Relaxed structures: Mg3Ga13

In Mg3Ga13, one Ga atom in 26 (site 3 of 7) was replaced by Al or Zn. All runs used one cell of 32 atoms, in which the atoms and the lattice relaxed.

Mg3Ga13 (Amm2), relaxed in r2SCAN:
{"group": "Amm2", "cell": {"a": 8.247, "b": 8.301, "c": 8.399}, "sites": [["Ga", "2a", 0, 0, 0.5097], ["Ga", "2b", 0.5, 0, 0.4752], ["Ga", "2b", 0.5, 0, 0.9981], ["Ga", "4c", 0.2355, 0, 0.2572], ["Ga", "4d", 0, 0.2436, 0.752], ["Ga", "4e", 0.5, 0.2363, 0.2326], ["Ga", "8f", 0.2517, 0.2461, 0.9943], ["Mg", "2a", 0, 0, 0.0049], ["Mg", "4c", 0.2677, 0, 0.7387]]}

Mg3Ga13 (Amm2), relaxed in PBEsol:
{"group": "Amm2", "cell": {"a": 8.273, "b": 8.189, "c": 8.447}, "sites": [["Ga", "2a", 0, 0, 0.5018], ["Ga", "2b", 0.5, 0, 0.4864], ["Ga", "2b", 0.5, 0, 0.9978], ["Ga", "4c", 0.2425, 0, 0.2496], ["Ga", "4d", 0, 0.2464, 0.751], ["Ga", "4e", 0.5, 0.2378, 0.2395], ["Ga", "8f", 0.2518, 0.2495, 0.9936], ["Mg", "2a", 0, 0, 0.004], ["Mg", "4c", 0.2616, 0, 0.7408]]}

Mg3Ga13 (Amm2), relaxed in r2SCAN+rVV10:
{"group": "Amm2", "cell": {"a": 8.213, "b": 8.256, "c": 8.363}, "sites": [["Ga", "2a", 0, 0, 0.5083], ["Ga", "2b", 0.5, 0, 0.4776], ["Ga", "2b", 0.5, 0, 0.9984], ["Ga", "4c", 0.2371, 0, 0.2555], ["Ga", "4d", 0, 0.2441, 0.7518], ["Ga", "4e", 0.5, 0.2368, 0.234], ["Ga", "8f", 0.2517, 0.2468, 0.9941], ["Mg", "2a", 0, 0, 0.0046], ["Mg", "4c", 0.2665, 0, 0.7393]]}

Mg3Ga13 (Amm2), relaxed in HSE06:
{"group": "Amm2", "cell": {"a": 8.369, "b": 8.314, "c": 8.502}, "sites": [["Ga", "2a", 0, 0, 0.5035], ["Ga", "2b", 0.5, 0, 0.4845], ["Ga", "2b", 0.5, 0, 0.9972], ["Ga", "4c", 0.2422, 0, 0.2501], ["Ga", "4d", 0, 0.2464, 0.7516], ["Ga", "4e", 0.5, 0.2391, 0.238], ["Ga", "8f", 0.2512, 0.2489, 0.9941], ["Mg", "2a", 0, 0, 0.0041], ["Mg", "4c", 0.2614, 0, 0.7408]]}

Al substituting for Ga (site 3 of 7) in Mg3Ga13 (Amm2), 1 in 26, relaxed in r2SCAN:
{"group": "Imm2", "cell": {"a": 8.254, "b": 16.495, "c": 8.415}, "sites": [["Al", "2b", 0, 0.5, 0.9995], ["Ga", "2a", 0, 0, 0.5214], ["Ga", "2a", 0, 0, 0.9953], ["Ga", "2b", 0, 0.5, 0.5162], ["Ga", "4c", 0.2367, 0.5, 0.7642], ["Ga", "4c", 0.2459, 0, 0.7598], ["Ga", "4d", 0, 0.1293, 0.7465], ["Ga", "4d", 0, 0.2485, 0.4967], ["Ga", "4d", 0, 0.3715, 0.7504], ["Ga", "8e", 0.2448, 0.3765, 0.0067], ["Ga", "8e", 0.2461, 0.2485, 0.2477], ["Ga", "8e", 0.2487, 0.1235, 0.0069], ["Mg", "4d", 0, 0.1163, 0.2603], ["Mg", "4d", 0, 0.2486, 0.9946], ["Mg", "4d", 0, 0.3785, 0.2624]]}

Al substituting for Ga (site 3 of 7) in Mg3Ga13 (Amm2), 1 in 26, relaxed in PBEsol:
{"group": "Imm2", "cell": {"a": 8.133, "b": 16.509, "c": 8.506}, "sites": [["Al", "2b", 0, 0.5, 0.9992], ["Ga", "2a", 0, 0, 0.5118], ["Ga", "2a", 0, 0, 0.9985], ["Ga", "2b", 0, 0.5, 0.5094], ["Ga", "4c", 0.2375, 0.5, 0.7593], ["Ga", "4c", 0.2439, 0, 0.7554], ["Ga", "4d", 0, 0.1271, 0.7518], ["Ga", "4d", 0, 0.2486, 0.5004], ["Ga", "4d", 0, 0.3722, 0.7538], ["Ga", "8e", 0.2479, 0.3768, 0.0073], ["Ga", "8e", 0.248, 0.2491, 0.2489], ["Ga", "8e", 0.249, 0.3768, 0.5076], ["Mg", "4d", 0, 0.1189, 0.2591], ["Mg", "4d", 0, 0.2489, 0.9962], ["Mg", "4d", 0, 0.3777, 0.2607]]}

Al substituting for Ga (site 3 of 7) in Mg3Ga13 (Amm2), 1 in 26, relaxed in HSE06:
{"group": "Imm2", "cell": {"a": 8.241, "b": 16.713, "c": 8.567}, "sites": [["Al", "2b", 0, 0.5, 0.9994], ["Ga", "2a", 0, 0, 0.0009], ["Ga", "2a", 0, 0, 0.4872], ["Ga", "2b", 0, 0.5, 0.4897], ["Ga", "4c", 0.2379, 0.5, 0.2387], ["Ga", "4c", 0.2447, 0, 0.2437], ["Ga", "4d", 0, 0.1275, 0.2483], ["Ga", "4d", 0, 0.2485, 0.501], ["Ga", "4d", 0, 0.3722, 0.2462], ["Ga", "8e", 0.2473, 0.3766, 0.9933], ["Ga", "8e", 0.2476, 0.2491, 0.7514], ["Ga", "8e", 0.2493, 0.3765, 0.4928], ["Mg", "4d", 0, 0.1188, 0.7413], ["Mg", "4d", 0, 0.2489, 0.0036], ["Mg", "4d", 0, 0.3777, 0.7398]]}

Zn substituting for Ga (site 3 of 7) in Mg3Ga13 (Amm2), 1 in 26, relaxed in r2SCAN:
{"group": "Imm2", "cell": {"a": 8.24, "b": 16.519, "c": 8.39}, "sites": [["Ga", "2a", 0, 0, 0.52], ["Ga", "2a", 0, 0, 0.9996], ["Ga", "2b", 0, 0.5, 0.5193], ["Ga", "4c", 0.236, 0.5, 0.7685], ["Ga", "4c", 0.242, 0, 0.7604], ["Ga", "4d", 0, 0.1294, 0.7446], ["Ga", "4d", 0, 0.2497, 0.4957], ["Ga", "4d", 0, 0.372, 0.7514], ["Ga", "8e", 0.2445, 0.3768, 0.0059], ["Ga", "8e", 0.2463, 0.2493, 0.2459], ["Ga", "8e", 0.2481, 0.1234, 0.006], ["Mg", "4d", 0, 0.1172, 0.2606], ["Mg", "4d", 0, 0.2489, 0.9936], ["Mg", "4d", 0, 0.3807, 0.2605], ["Zn", "2b", 0, 0.5, 0.0067]]}

Zn substituting for Ga (site 3 of 7) in Mg3Ga13 (Amm2), 1 in 26, relaxed in PBEsol:
{"group": "Imm2", "cell": {"a": 8.197, "b": 16.538, "c": 8.386}, "sites": [["Ga", "2a", 0, 0, 0.0003], ["Ga", "2a", 0, 0, 0.5144], ["Ga", "2b", 0, 0.5, 0.514], ["Ga", "4c", 0.2372, 0.5, 0.7645], ["Ga", "4c", 0.2424, 0, 0.7569], ["Ga", "4d", 0, 0.1276, 0.7483], ["Ga", "4d", 0, 0.2497, 0.5002], ["Ga", "4d", 0, 0.3732, 0.7537], ["Ga", "8e", 0.246, 0.3769, 0.0058], ["Ga", "8e", 0.2471, 0.2496, 0.2479], ["Ga", "8e", 0.2496, 0.1235, 0.0061], ["Mg", "4d", 0, 0.119, 0.2599], ["Mg", "4d", 0, 0.249, 0.9945], ["Mg", "4d", 0, 0.3798, 0.259], ["Zn", "2b", 0, 0.5, 0.0054]]}

Zn substituting for Ga (site 3 of 7) in Mg3Ga13 (Amm2), 1 in 26, relaxed in r2SCAN+rVV10:
{"group": "Imm2", "cell": {"a": 8.209, "b": 16.437, "c": 8.348}, "sites": [["Ga", "2a", 0, 0, 0.5194], ["Ga", "2a", 0, 0, 0.9995], ["Ga", "2b", 0, 0.5, 0.5189], ["Ga", "4c", 0.2365, 0.5, 0.7676], ["Ga", "4c", 0.2423, 0, 0.76], ["Ga", "4d", 0, 0.1292, 0.745], ["Ga", "4d", 0, 0.2497, 0.4965], ["Ga", "4d", 0, 0.3721, 0.7519], ["Ga", "8e", 0.2447, 0.3768, 0.0057], ["Ga", "8e", 0.2462, 0.2493, 0.2464], ["Ga", "8e", 0.2482, 0.1235, 0.0059], ["Mg", "4d", 0, 0.1175, 0.2604], ["Mg", "4d", 0, 0.2489, 0.9939], ["Mg", "4d", 0, 0.3806, 0.2603], ["Zn", "2b", 0, 0.5, 0.0062]]}

Zn substituting for Ga (site 3 of 7) in Mg3Ga13 (Amm2), 1 in 26, relaxed in HSE06:
{"group": "Imm2", "cell": {"a": 8.297, "b": 16.756, "c": 8.461}, "sites": [["Ga", "2a", 0, 0, 0.4856], ["Ga", "2a", 0, 0, 0.9984], ["Ga", "2b", 0, 0.5, 0.486], ["Ga", "4c", 0.2392, 0.5, 0.2356], ["Ga", "4c", 0.2441, 0, 0.2422], ["Ga", "4d", 0, 0.1271, 0.2499], ["Ga", "4d", 0, 0.2494, 0.5006], ["Ga", "4d", 0, 0.3735, 0.2467], ["Ga", "8e", 0.2468, 0.3764, 0.9941], ["Ga", "8e", 0.2476, 0.2494, 0.7529], ["Ga", "8e", 0.2492, 0.1239, 0.9944], ["Mg", "4d", 0, 0.1196, 0.7406], ["Mg", "4d", 0, 0.2494, 0.0057], ["Mg", "4d", 0, 0.3789, 0.7404], ["Zn", "2b", 0, 0.5, 0.9935]]}
